Relaxed structures: BaMg2S3

In BaMg2S3, one S atom in 27 (6-fold site) was replaced by Se or Te. All runs used one cell of 54 atoms, in which the atoms and the lattice relaxed.

BaMg2S3 (Immm), relaxed in MN15 (VASP):
{"group": "Immm", "cell": {"a": 4.081, "b": 5.223, "c": 12.963}, "sites": [["Ba", "2a", 0, 0, 0], ["Mg", "4i", 0, 0, 0.3103], ["S", "2c", 0, 0, 0.5], ["S", "4j", 0, 0.5, 0.3007]]}

Se substituting for S (6-fold site) in BaMg2S3 (Immm), 1 in 27, relaxed in HSE06 (our DFT code):
{"group": "Immm", "cell": {"a": 12.288, "b": 13.014, "c": 15.63}, "sites": [["Ba", "2d", 0, 0.5, 0], ["Ba", "4f", 0.1664, 0, 0.5], ["Ba", "4j", 0, 0.5, 0.3342], ["Ba", "8m", 0.1679, 0, 0.1689], ["Mg", "4g", 0, 0.197, 0], ["Mg", "8l", 0, 0.1906, 0.3335], ["Mg", "8n", 0.1671, 0.3101, 0.5], ["Mg", "16o", 0.1666, 0.3102, 0.167], ["S", "4e", 0.166, 0.5, 0.5], ["S", "4h", 0, 0.1996, 0.5], ["S", "4i", 0, 0, 0.3334], ["S", "8l", 0, 0.2008, 0.1671], ["S", "8m", 0.1663, 0.5, 0.167], ["S", "8n", 0.1677, 0.3031, 0], ["S", "16o", 0.1671, 0.3006, 0.3336], ["Se", "2a", 0, 0, 0]]}

Se substituting for S (6-fold site) in BaMg2S3 (Immm), 1 in 27, relaxed in PBEsol (our DFT code):
{"group": "Immm", "cell": {"a": 12.13, "b": 12.994, "c": 15.521}, "sites": [["Ba", "2d", 0, 0.5, 0], ["Ba", "4f", 0.1663, 0, 0.5], ["Ba", "4j", 0, 0.5, 0.3342], ["Ba", "8m", 0.168, 0, 0.169], ["Mg", "4g", 0, 0.1968, 0], ["Mg", "8l", 0, 0.1905, 0.3335], ["Mg", "8n", 0.1671, 0.3102, 0.5], ["Mg", "16o", 0.1666, 0.3103, 0.167], ["S", "4e", 0.166, 0.5, 0.5], ["S", "4h", 0, 0.1971, 0.5], ["S", "4i", 0, 0, 0.3335], ["S", "8l", 0, 0.198, 0.167], ["S", "8m", 0.1662, 0.5, 0.1668], ["S", "8n", 0.1678, 0.3055, 0], ["S", "16o", 0.167, 0.3032, 0.3336], ["Se", "2a", 0, 0, 0]]}

Se substituting for S (6-fold site) in BaMg2S3 (Immm), 1 in 27, relaxed in r2SCAN (our DFT code):
{"group": "Immm", "cell": {"a": 12.319, "b": 13.022, "c": 15.661}, "sites": [["Ba", "2d", 0, 0.5, 0], ["Ba", "4f", 0.1664, 0, 0.5], ["Ba", "4j", 0, 0.5, 0.3341], ["Ba", "8m", 0.1679, 0, 0.1689], ["Mg", "4g", 0, 0.1968, 0], ["Mg", "8l", 0, 0.1906, 0.3335], ["Mg", "8n", 0.167, 0.31, 0.5], ["Mg", "16o", 0.1667, 0.3102, 0.167], ["S", "4e", 0.166, 0.5, 0.5], ["S", "4h", 0, 0.1999, 0.5], ["S", "4i", 0, 0, 0.3334], ["S", "8l", 0, 0.2011, 0.1671], ["S", "8m", 0.1663, 0.5, 0.1669], ["S", "8n", 0.1676, 0.3026, 0], ["S", "16o", 0.1671, 0.3003, 0.3336], ["Se", "2a", 0, 0, 0]]}

Se substituting for S (6-fold site) in BaMg2S3 (Immm), 1 in 27, relaxed in MN15 (VASP):
{"group": "Immm", "cell": {"a": 12.257, "b": 13.001, "c": 15.693}, "sites": [["Ba", "2d", 0, 0.5, 0], ["Ba", "4f", 0.1663, 0, 0.5], ["Ba", "4j", 0, 0.5, 0.3341], ["Ba", "8m", 0.168, 0, 0.1691], ["Mg", "4g", 0, 0.1967, 0], ["Mg", "8l", 0, 0.1901, 0.3335], ["Mg", "8n", 0.1671, 0.3106, 0.5], ["Mg", "16o", 0.1667, 0.3107, 0.167], ["S", "4e", 0.166, 0.5, 0.5], ["S", "4h", 0, 0.1997, 0.5], ["S", "4i", 0, 0, 0.3335], ["S", "8l", 0, 0.2009, 0.1671], ["S", "8m", 0.1663, 0.5, 0.1669], ["S", "8n", 0.1677, 0.3031, 0], ["S", "16o", 0.1671, 0.3005, 0.3336], ["Se", "2a", 0, 0, 0]]}

Te substituting for S (6-fold site) in BaMg2S3 (Immm), 1 in 27, relaxed in HSE06 (our DFT code):
{"group": "Immm", "cell": {"a": 12.318, "b": 13.071, "c": 15.679}, "sites": [["Ba", "2d", 0, 0.5, 0], ["Ba", "4f", 0.1659, 0, 0.5], ["Ba", "4j", 0, 0.5, 0.3359], ["Ba", "8m", 0.1706, 0, 0.1739], ["Mg", "4g", 0, 0.2073, 0], ["Mg", "8l", 0, 0.1916, 0.3338], ["Mg", "8n", 0.168, 0.3106, 0.5], ["Mg", "16o", 0.1665, 0.3107, 0.1674], ["S", "4e", 0.1644, 0.5, 0.5], ["S", "4h", 0, 0.2005, 0.5], ["S", "4i", 0, 0, 0.3339], ["S", "8l", 0, 0.2037, 0.1681], ["S", "8m", 0.1654, 0.5, 0.1671], ["S", "8n", 0.1692, 0.3066, 0], ["S", "16o", 0.1679, 0.3004, 0.3341], ["Te", "2a", 0, 0, 0]]}

Te substituting for S (6-fold site) in BaMg2S3 (Immm), 1 in 27, relaxed in PBEsol (our DFT code):
{"group": "Immm", "cell": {"a": 12.16, "b": 13.046, "c": 15.57}, "sites": [["Ba", "2d", 0, 0.5, 0], ["Ba", "4f", 0.1656, 0, 0.5], ["Ba", "4j", 0, 0.5, 0.336], ["Ba", "8m", 0.1706, 0, 0.1742], ["Mg", "4g", 0, 0.2071, 0], ["Mg", "8l", 0, 0.1915, 0.3338], ["Mg", "8n", 0.168, 0.3109, 0.5], ["Mg", "16o", 0.1665, 0.3107, 0.1673], ["S", "4e", 0.1645, 0.5, 0.5], ["S", "4h", 0, 0.1982, 0.5], ["S", "4i", 0, 0, 0.3341], ["S", "8l", 0, 0.2005, 0.168], ["S", "8m", 0.1652, 0.5, 0.1667], ["S", "8n", 0.1696, 0.3088, 0], ["S", "16o", 0.1678, 0.303, 0.334], ["Te", "2a", 0, 0, 0]]}

Te substituting for S (6-fold site) in BaMg2S3 (Immm), 1 in 27, relaxed in r2SCAN (our DFT code):
{"group": "Immm", "cell": {"a": 12.349, "b": 13.08, "c": 15.711}, "sites": [["Ba", "2d", 0, 0.5, 0], ["Ba", "4f", 0.1658, 0, 0.5], ["Ba", "4j", 0, 0.5, 0.3357], ["Ba", "8m", 0.1706, 0, 0.1738], ["Mg", "4g", 0, 0.2072, 0], ["Mg", "8l", 0, 0.1916, 0.3338], ["Mg", "8n", 0.1679, 0.3106, 0.5], ["Mg", "16o", 0.1665, 0.3107, 0.1673], ["S", "4e", 0.1644, 0.5, 0.5], ["S", "4h", 0, 0.2008, 0.5], ["S", "4i", 0, 0, 0.3339], ["S", "8l", 0, 0.2041, 0.1681], ["S", "8m", 0.1654, 0.5, 0.167], ["S", "8n", 0.1692, 0.306, 0], ["S", "16o", 0.1679, 0.3, 0.3341], ["Te", "2a", 0, 0, 0]]}

Te substituting for S (6-fold site) in BaMg2S3 (Immm), 1 in 27, relaxed in MN15 (VASP):
{"group": "Immm", "cell": {"a": 12.286, "b": 13.055, "c": 15.743}, "sites": [["Ba", "2d", 0, 0.5, 0], ["Ba", "4f", 0.1657, 0, 0.5], ["Ba", "4j", 0, 0.5, 0.3356], ["Ba", "8m", 0.1706, 0, 0.1741], ["Mg", "4g", 0, 0.2071, 0], ["Mg", "8l", 0, 0.1911, 0.3339], ["Mg", "8n", 0.1681, 0.3112, 0.5], ["Mg", "16o", 0.1665, 0.3112, 0.1673], ["S", "4e", 0.1643, 0.5, 0.5], ["S", "4h", 0, 0.2007, 0.5], ["S", "4i", 0, 0, 0.3339], ["S", "8l", 0, 0.2037, 0.1681], ["S", "8m", 0.1653, 0.5, 0.167], ["S", "8n", 0.1692, 0.3065, 0], ["S", "16o", 0.1679, 0.3002, 0.334], ["Te", "2a", 0, 0, 0]]}
